Relaxed structures: Si2GeSn

One point defect at a time was put into Si2GeSn: Ge vacancy (next to 1 Si and 3 Sn); Sn-on-Ge antisite (next to 1 Si and 3 Sn); Sn vacancy (next to 4 Si). The perfect cell has 36 atoms. Its lattice was held, and the atoms relaxed.

Si2GeSn (P3m1), relaxed in HSE03:
{"group": "P3m1", "cell": {"a": 4.093, "c": 20.086}, "sites": [["Ge", "1a", 0, 0, 0.1133], ["Ge", "1a", 0, 0, 0.7442], ["Ge", "1b", "1/3", "2/3", 0.5879], ["Si", "1a", 0, 0, 0.6252], ["Si", "1b", "1/3", "2/3", 0.076], ["Si", "1b", "1/3", "2/3", 0.4681], ["Si", "1b", "1/3", "2/3", 0.9587], ["Si", "1c", "2/3", "1/3", 0.2922], ["Si", "1c", "2/3", "1/3", 0.9236], ["Sn", "1a", 0, 0, 0.2454], ["Sn", "1c", "2/3", "1/3", 0.4212], ["Sn", "1c", "2/3", "1/3", 0.7942]]}

Si2GeSn (P3m1), relaxed in HSE06:
{"group": "P3m1", "cell": {"a": 4.085, "c": 20.074}, "sites": [["Ge", "1a", 0, 0, 0.1134], ["Ge", "1a", 0, 0, 0.7442], ["Ge", "1b", "1/3", "2/3", 0.5879], ["Si", "1a", 0, 0, 0.6252], ["Si", "1b", "1/3", "2/3", 0.076], ["Si", "1b", "1/3", "2/3", 0.4681], ["Si", "1b", "1/3", "2/3", 0.9587], ["Si", "1c", "2/3", "1/3", 0.2923], ["Si", "1c", "2/3", "1/3", 0.9235], ["Sn", "1a", 0, 0, 0.2454], ["Sn", "1c", "2/3", "1/3", 0.4212], ["Sn", "1c", "2/3", "1/3", 0.7942]]}

A neutral Ge vacancy (next to 1 Si and 3 Sn) in Si2GeSn (P3m1), 36-atom cell, spin-polarized, relaxed in r2SCAN:
{"group": "P31m", "cell": {"a": 7.083, "c": 20.068}, "sites": [["Ge", "1a", 0, 0, 0.8896], ["Ge", "2b", "1/3", "2/3", 0.2514], ["Ge", "2b", "1/3", "2/3", 0.8885], ["Ge", "3c", 0, 0.6702, 0.4073], ["Si", "1a", 0, 0, 0.363], ["Si", "2b", "1/3", "2/3", 0.3713], ["Si", "3c", 0, 0.3295, 0.0804], ["Si", "3c", 0, 0.3332, 0.707], ["Si", "3c", 0, 0.665, 0.9266], ["Si", "3c", 0, 0.6661, 0.045], ["Si", "3c", 0, 0.6684, 0.528], ["Sn", "1a", 0, 0, 0.7559], ["Sn", "2b", "1/3", "2/3", 0.7554], ["Sn", "3c", 0, 0.2694, 0.2128], ["Sn", "3c", 0, 0.3339, 0.577]]}

A neutral Ge vacancy (next to 1 Si and 3 Sn) in Si2GeSn (P3m1), 36-atom cell, spin-polarized, relaxed in PBEsol:
{"group": "P31m", "cell": {"a": 7.073, "c": 19.989}, "sites": [["Ge", "1a", 0, 0, 0.8905], ["Ge", "2b", "1/3", "2/3", 0.2508], ["Ge", "2b", "1/3", "2/3", 0.8893], ["Ge", "3c", 0, 0.6728, 0.4057], ["Si", "1a", 0, 0, 0.3565], ["Si", "2b", "1/3", "2/3", 0.371], ["Si", "3c", 0, 0.3295, 0.0815], ["Si", "3c", 0, 0.3332, 0.7069], ["Si", "3c", 0, 0.6649, 0.9275], ["Si", "3c", 0, 0.6662, 0.0463], ["Si", "3c", 0, 0.669, 0.5268], ["Sn", "1a", 0, 0, 0.7563], ["Sn", "2b", "1/3", "2/3", 0.7558], ["Sn", "3c", 0, 0.2649, 0.2142], ["Sn", "3c", 0, 0.3344, 0.5766]]}

A neutral Sn-on-Ge antisite (next to 1 Si and 3 Sn) in Si2GeSn (P3m1), 36-atom cell, relaxed in r2SCAN:
{"group": "P31m", "cell": {"a": 7.083, "c": 20.068}, "sites": [["Ge", "1a", 0, 0, 0.8861], ["Ge", "2b", "1/3", "2/3", 0.2569], ["Ge", "2b", "1/3", "2/3", 0.8867], ["Ge", "3c", 0, 0.6649, 0.4142], ["Si", "1a", 0, 0, 0.382], ["Si", "2b", "1/3", "2/3", 0.376], ["Si", "3c", 0, 0.3331, 0.7086], ["Si", "3c", 0, 0.3358, 0.0735], ["Si", "3c", 0, 0.6648, 0.5334], ["Si", "3c", 0, 0.6676, 0.0394], ["Si", "3c", 0, 0.6677, 0.9225], ["Sn", "1a", 0, 0, 0.2559], ["Sn", "1a", 0, 0, 0.755], ["Sn", "2b", "1/3", "2/3", 0.7551], ["Sn", "3c", 0, 0.3322, 0.5801], ["Sn", "3c", 0, 0.3498, 0.2023]]}

A neutral Sn-on-Ge antisite (next to 1 Si and 3 Sn) in Si2GeSn (P3m1), 36-atom cell, relaxed in PBEsol:
{"group": "P31m", "cell": {"a": 7.073, "c": 19.989}, "sites": [["Ge", "1a", 0, 0, 0.8864], ["Ge", "2b", "1/3", "2/3", 0.257], ["Ge", "2b", "1/3", "2/3", 0.887], ["Ge", "3c", 0, 0.6648, 0.4139], ["Si", "1a", 0, 0, 0.3825], ["Si", "2b", "1/3", "2/3", 0.3764], ["Si", "3c", 0, 0.3331, 0.7087], ["Si", "3c", 0, 0.3357, 0.073], ["Si", "3c", 0, 0.6647, 0.5334], ["Si", "3c", 0, 0.6676, 0.0395], ["Si", "3c", 0, 0.6677, 0.9224], ["Sn", "1a", 0, 0, 0.256], ["Sn", "1a", 0, 0, 0.7552], ["Sn", "2b", "1/3", "2/3", 0.7553], ["Sn", "3c", 0, 0.3321, 0.5801], ["Sn", "3c", 0, 0.3499, 0.2018]]}

A neutral Sn-on-Ge antisite (next to 1 Si and 3 Sn) in Si2GeSn (P3m1), 36-atom cell, relaxed in HSE03:
{"group": "P31m", "cell": {"a": 7.089, "c": 20.086}, "sites": [["Ge", "1a", 0, 0, 0.8858], ["Ge", "2b", "1/3", "2/3", 0.2561], ["Ge", "2b", "1/3", "2/3", 0.8864], ["Ge", "3c", 0, 0.6649, 0.4143], ["Si", "1a", 0, 0, 0.3813], ["Si", "2b", "1/3", "2/3", 0.3754], ["Si", "3c", 0, 0.3331, 0.7084], ["Si", "3c", 0, 0.3357, 0.0741], ["Si", "3c", 0, 0.6649, 0.5337], ["Si", "3c", 0, 0.6675, 0.0398], ["Si", "3c", 0, 0.6676, 0.9229], ["Sn", "1a", 0, 0, 0.2552], ["Sn", "1a", 0, 0, 0.7546], ["Sn", "2b", "1/3", "2/3", 0.7547], ["Sn", "3c", 0, 0.3322, 0.58], ["Sn", "3c", 0, 0.3495, 0.2027]]}

A neutral Sn-on-Ge antisite (next to 1 Si and 3 Sn) in Si2GeSn (P3m1), 36-atom cell, relaxed in HSE06:
{"group": "P31m", "cell": {"a": 7.076, "c": 20.074}, "sites": [["Ge", "1a", 0, 0, 0.8857], ["Ge", "2b", "1/3", "2/3", 0.2562], ["Ge", "2b", "1/3", "2/3", 0.8863], ["Ge", "3c", 0, 0.6649, 0.4143], ["Si", "1a", 0, 0, 0.3813], ["Si", "2b", "1/3", "2/3", 0.3754], ["Si", "3c", 0, 0.3331, 0.7084], ["Si", "3c", 0, 0.3357, 0.0742], ["Si", "3c", 0, 0.6649, 0.5337], ["Si", "3c", 0, 0.6675, 0.0398], ["Si", "3c", 0, 0.6676, 0.9229], ["Sn", "1a", 0, 0, 0.2553], ["Sn", "1a", 0, 0, 0.7546], ["Sn", "2b", "1/3", "2/3", 0.7547], ["Sn", "3c", 0, 0.3322, 0.58], ["Sn", "3c", 0, 0.3495, 0.2027]]}

A neutral Sn vacancy (next to 4 Si) in Si2GeSn (P3m1), 36-atom cell, relaxed in r2SCAN:
{"group": "P31m", "cell": {"a": 7.083, "c": 20.068}, "sites": [["Ge", "3c", 0, 0.3247, 0.4208], ["Ge", "3c", 0, 0.6633, 0.2608], ["Ge", "3c", 0, 0.669, 0.8825], ["Si", "1a", 0, 0, 0.0766], ["Si", "1a", 0, 0, 0.6808], ["Si", "2b", "1/3", "2/3", 0.0755], ["Si", "2b", "1/3", "2/3", 0.7043], ["Si", "3c", 0, 0.2347, 0.5416], ["Si", "3c", 0, 0.3335, 0.0397], ["Si", "3c", 0, 0.3336, 0.9207], ["Si", "3c", 0, 0.6639, 0.3812], ["Sn", "1a", 0, 0, 0.2091], ["Sn", "2b", "1/3", "2/3", 0.2064], ["Sn", "2b", "1/3", "2/3", 0.5737], ["Sn", "3c", 0, 0.683, 0.7477]]}

A neutral Sn vacancy (next to 4 Si) in Si2GeSn (P3m1), 36-atom cell, relaxed in PBEsol:
{"group": "P31m", "cell": {"a": 7.073, "c": 19.989}, "sites": [["Ge", "3c", 0, 0.3247, 0.4241], ["Ge", "3c", 0, 0.6632, 0.2625], ["Ge", "3c", 0, 0.67, 0.8806], ["Si", "1a", 0, 0, 0.0761], ["Si", "1a", 0, 0, 0.6685], ["Si", "2b", "1/3", "2/3", 0.0751], ["Si", "2b", "1/3", "2/3", 0.7036], ["Si", "3c", 0, 0.2302, 0.5458], ["Si", "3c", 0, 0.3338, 0.0391], ["Si", "3c", 0, 0.3341, 0.9194], ["Si", "3c", 0, 0.6637, 0.3839], ["Sn", "1a", 0, 0, 0.2095], ["Sn", "2b", "1/3", "2/3", 0.2068], ["Sn", "2b", "1/3", "2/3", 0.5729], ["Sn", "3c", 0, 0.6906, 0.7448]]}
